Computed properties of Mo3CrS4Se4 (P3m1)

The starting structure is that of MoS2 (P6_3/mmc), with 1/4 of the Mo replaced by Cr and 1/2 of the S replaced by Se in one ordered arrangement.

Structure relaxed by rVV10 in a DFT program.

Computing times, on virtual CPUs of a shared Intel Xeon (Granite Rapids) server
Method | k-points | One run
rVV10 | 9×9×1 | 1.8 min on 1 CPU
r2SCAN+rVV10 | 9×9×1 | 83 s on 1 CPU
One run is the wall time to compute the 12-atom cell from scratch, at fixed geometry with those k-points, plus any analysis of its bands, orbitals and charges, which differs between methods.

The properties listed below are for a state with no moment on Cr. The formation energy's elemental references include the S8 molecule. The geometry comes from the rVV10 functional, which tends to make lattice constants too large, by up to about 3%.

Property | rVV10
Formation energy (eV/atom) | −0.713
Volume per atom (Å³) | 19.47
Bulk modulus (GPa) | 53
Highest TO phonon at Γ (cm⁻¹) | 435

It has no band gap in rVV10. The tight-binding model GFN1-xTB disagrees on the volume per atom, giving 17.98 Å³.

At 0 K, rVV10 finds no imaginary vibration at the zone centre.

data_Mo3CrS4Se4
_symmetry_space_group_name_H-M 'P3m1'
_symmetry_Int_Tables_number 156
_cell_length_a 3.259
_cell_length_b 3.259
_cell_length_c 25.399
_cell_angle_alpha 90
_cell_angle_beta 90
_cell_angle_gamma 120
loop_
_atom_site_label
_atom_site_fract_x
_atom_site_fract_y
_atom_site_fract_z
S1 0 0 0.6913
S2 0 0 0.5682
S3 0.3333 0.6667 0.9341
S4 0 0 0.0533
Cr1 0 0 0.8788
Se1 0.3333 0.6667 0.8157
Se2 0 0 0.1825
Se3 0.3333 0.6667 0.3095
Se4 0.3333 0.6667 0.4451
Mo1 0.3333 0.6667 0.6298
Mo2 0 0 0.3773
Mo3 0.3333 0.6667 0.1143

Cr has 3 S at 2.35 and 3 Se at 2.47 Å.